Relaxed structures: GdNiAl

Films of GdNiAl with (10-10) faces were cut to different thicknesses. Each has the bulk's composition, and bare surfaces. The in-plane lattice was held at the bulk's, and all atoms relaxed.

GdNiAl (P-62m), spin-polarized, relaxed in r2SCAN:
{"group": "P-62m", "cell": {"a": 7.01, "c": 3.878}, "sites": [["Al", "3g", 0, 0.7687, 0.5], ["Gd", "3f", 0, 0.4186, 0], ["Ni", "1a", 0, 0, 0], ["Ni", "2d", "1/3", "2/3", 0.5]]}

The (10-10) surface of GdNiAl (P-62m), 5.9 Å film, spin-polarized, relaxed in PBEsol:
9
Lattice="3.8555 0 0 0 6.9267 0 0 0 17.9425" pbc="T T F"
Gd 0 1.968 6.587
Ni 1.928 0.028 7.207
Al 1.928 4.358 7.579
Al 1.928 1.828 8.971
Ni 0 3.346 8.971
Gd 0 6.362 8.971
Al 1.928 4.358 10.364
Ni 1.928 0.028 10.735
Gd 0 1.968 11.355

The (10-10) surface of GdNiAl (P-62m), 5.9 Å film, spin-polarized, relaxed in r2SCAN:
9
Lattice="3.8864 0 0 0 7.002 0 0 0 17.9425" pbc="T T F"
Gd 0 2.004 6.57
Ni 1.943 0.028 7.186
Al 1.943 4.389 7.588
Al 1.943 1.859 8.971
Ni 0 3.386 8.971
Gd 0 6.421 8.971
Al 1.943 4.389 10.355
Ni 1.943 0.028 10.756
Gd 0 2.004 11.373

The (10-10) surface of GdNiAl (P-62m), 11.8 Å film, spin-polarized, relaxed in PBEsol:
18
Lattice="3.8555 0 0 0 6.9267 0 0 0 23.856" pbc="T T F"
Gd 0 1.982 6.529
Ni 1.928 0.049 7.176
Al 1.928 4.359 7.516
Al 1.928 1.838 8.927
Ni 0 3.404 8.92
Gd 0 6.359 8.937
Al 1.928 4.265 10.326
Ni 1.928 6.91 10.946
Gd 0 2.004 11.431
Gd 0 5.468 12.425
Ni 1.928 3.446 12.91
Al 1.928 0.802 13.53
Gd 0 2.895 14.919
Al 1.928 5.301 14.929
Ni 0 6.867 14.936
Al 1.928 0.895 16.34
Ni 1.928 3.512 16.68
Gd 0 5.446 17.327

The (10-10) surface of GdNiAl (P-62m), 11.8 Å film, spin-polarized, relaxed in r2SCAN:
18
Lattice="3.8864 0 0 0 7.002 0 0 0 23.856" pbc="T T F"
Gd 0 2.013 6.472
Ni 1.943 0.055 7.112
Al 1.943 4.393 7.525
Al 1.943 1.87 8.888
Ni 0 3.451 8.882
Gd 0 6.423 8.895
Al 1.943 4.297 10.308
Ni 1.943 6.986 10.928
Gd 0 2.021 11.429
Gd 0 5.522 12.427
Ni 1.943 3.485 12.928
Al 1.943 0.796 13.548
Gd 0 2.922 14.961
Al 1.943 5.371 14.968
Ni 0 6.952 14.974
Al 1.943 0.892 16.331
Ni 1.943 3.556 16.744
Gd 0 5.514 17.384

The (10-10) surface of GdNiAl (P-62m), 17.7 Å film, spin-polarized, relaxed in PBEsol:
27
Lattice="3.8555 0 0 0 6.9267 0 0 0 29.7694" pbc="T T F"
Gd 0 1.978 6.491
Ni 1.928 0.049 7.135
Al 1.928 4.358 7.481
Al 1.928 1.84 8.889
Ni 0 3.407 8.882
Gd 0 6.362 8.897
Al 1.928 4.271 10.288
Ni 1.928 6.914 10.903
Gd 0 2.008 11.399
Gd 0 5.476 12.383
Ni 1.928 3.463 12.882
Al 1.928 0.806 13.479
Gd 0 2.888 14.885
Al 1.928 5.299 14.885
Ni 0 6.921 14.885
Al 1.928 0.806 16.29
Ni 1.928 3.463 16.887
Gd 0 5.476 17.387
Gd 0 2.008 18.37
Ni 1.928 6.914 18.866
Al 1.928 4.271 19.481
Al 1.928 1.84 20.881
Ni 0 3.407 20.887
Gd 0 6.362 20.873
Al 1.928 4.358 22.289
Ni 1.928 0.049 22.635
Gd 0 1.978 23.278

The (10-10) surface of GdNiAl (P-62m), 17.7 Å film, spin-polarized, relaxed in r2SCAN:
27
Lattice="3.8864 0 0 0 7.002 0 0 0 29.7694" pbc="T T F"
Gd 0 2.02 6.393
Ni 1.943 0.061 7.038
Al 1.943 4.396 7.448
Al 1.943 1.876 8.81
Ni 0 3.459 8.813
Gd 0 6.427 8.821
Al 1.943 4.302 10.235
Ni 1.943 0 10.847
Gd 0 2.027 11.358
Gd 0 5.525 12.35
Ni 1.943 3.484 12.857
Al 1.943 0.799 13.483
Gd 0 2.92 14.885
Al 1.943 5.367 14.885
Ni 0 6.984 14.885
Al 1.943 0.799 16.287
Ni 1.943 3.484 16.913
Gd 0 5.525 17.419
Gd 0 2.027 18.411
Ni 1.943 0 18.922
Al 1.943 4.302 19.534
Gd 0 6.427 20.948
Al 1.943 1.876 20.959
Ni 0 3.459 20.957
Al 1.943 4.396 22.322
Ni 1.943 0.061 22.732
Gd 0 2.02 23.377
